Orthorhombic Ti3MoCN3 from first principles

The starting structure is that of TiN (Fm-3m), with 1/4 of the N replaced by C and 1/4 of the Ti replaced by Mo in one ordered arrangement.

Method
We optimised the atoms and lattice with plane-wave PBEsol, keeping the symmetry. For comparison we relaxed it with the machine-learned potential MACE-MPA-0.

Computing times, on virtual CPUs of a shared Intel Xeon (Granite Rapids) server
Method | k-points | One run
PBEsol | 13×8×8 | 2.6 min on 1 CPU
r2SCAN | 13×8×8 | 2.2 min on 1 CPU
MACE-MPA-0 | n/a | under 1 s on 1 CPU
One run is the wall time to compute the 8-atom cell from scratch, at fixed geometry with those k-points, plus any analysis of its bands, orbitals and charges, which differs between methods.

The density of states is a broadened average over interpolated bands, and can be 20% or more from the value at the Fermi level itself. The formation energy's elemental references include diamond-cubic C.

Properties
Formation energy (eV/atom): PBEsol gives −1.355, MACE-MPA-0 gives −1.238
Volume per atom (Å³): PBEsol gives 9.56, MACE-MPA-0 gives 9.76
Bulk modulus (GPa): MACE-MPA-0 gives 241
Density of states at E_F (states/eV per atom): PBEsol gives 0.34
Highest phonon at Γ (cm⁻¹): PBEsol gives 734, MACE-MPA-0 gives 608

It has no band gap in PBEsol, and the states at the Fermi level are mainly Ti d and Mo d.

Stability
At 0 K, PBEsol finds no imaginary vibration at the zone centre.

Structure
The crystal is orthorhombic, Amm2 (No. 38), with a = 2.995 Å, b = 5.998 Å, c = 8.517 Å. Its sites are C 2b (1/2, 0, 0.246); N 4d (0, 0.257, 0.500), 2b (1/2, 0, 0.752); Ti 4d (0, 0.248, 0.252), 2b (1/2, 0, 0.009); Mo 2b (1/2, 0, 0.489).